Relaxed structures: InN

Hydrostatic pressure was applied to InN. The atoms and the lattice relaxed at each pressure.

InN (P63mc), at 1.5 GPa, relaxed in PBEsol (VASP):
{"group": "P6_3mc", "cell": {"a": 3.526, "c": 5.695}, "sites": [["In", "2b", "1/3", "2/3", 0.0005], ["N", "2b", "1/3", "2/3", 0.3795]]}

InN (P63mc), at 1.5 GPa, relaxed in LDA (Quantum ESPRESSO):
{"group": "P6_3mc", "cell": {"a": 3.487, "c": 5.635}, "sites": [["In", "2b", "1/3", "2/3", 0.0006], ["N", "2b", "1/3", "2/3", 0.3794]]}

InN (P63mc), at 1.5 GPa, relaxed in r2SCAN (VASP):
{"group": "P6_3mc", "cell": {"a": 3.539, "c": 5.707}, "sites": [["In", "2b", "1/3", "2/3", 0.0003], ["N", "2b", "1/3", "2/3", 0.3797]]}

InN (P63mc), at 3 GPa, relaxed in PBEsol (VASP):
{"group": "P6_3mc", "cell": {"a": 3.515, "c": 5.674}, "sites": [["In", "2b", "1/3", "2/3", 0.0005], ["N", "2b", "1/3", "2/3", 0.3795]]}

InN (P63mc), at 3 GPa, relaxed in LDA (Quantum ESPRESSO):
{"group": "P6_3mc", "cell": {"a": 3.476, "c": 5.616}, "sites": [["In", "2b", "1/3", "2/3", 0.0006], ["N", "2b", "1/3", "2/3", 0.3794]]}

InN (P63mc), at 3 GPa, relaxed in r2SCAN (VASP):
{"group": "P6_3mc", "cell": {"a": 3.528, "c": 5.686}, "sites": [["In", "2b", "1/3", "2/3", 0.0003], ["N", "2b", "1/3", "2/3", 0.3797]]}

InN (P63mc), at 6 GPa, relaxed in PBEsol (VASP):
{"group": "P6_3mc", "cell": {"a": 3.493, "c": 5.635}, "sites": [["In", "2b", "1/3", "2/3", 0.0004], ["N", "2b", "1/3", "2/3", 0.3796]]}

InN (P63mc), at 6 GPa, relaxed in LDA (Quantum ESPRESSO):
{"group": "P6_3mc", "cell": {"a": 3.456, "c": 5.581}, "sites": [["In", "2b", "1/3", "2/3", 0.0005], ["N", "2b", "1/3", "2/3", 0.3795]]}

InN (P63mc), at 6 GPa, relaxed in r2SCAN (VASP):
{"group": "P6_3mc", "cell": {"a": 3.506, "c": 5.648}, "sites": [["In", "2b", "1/3", "2/3", 0.0002], ["N", "2b", "1/3", "2/3", 0.3798]]}
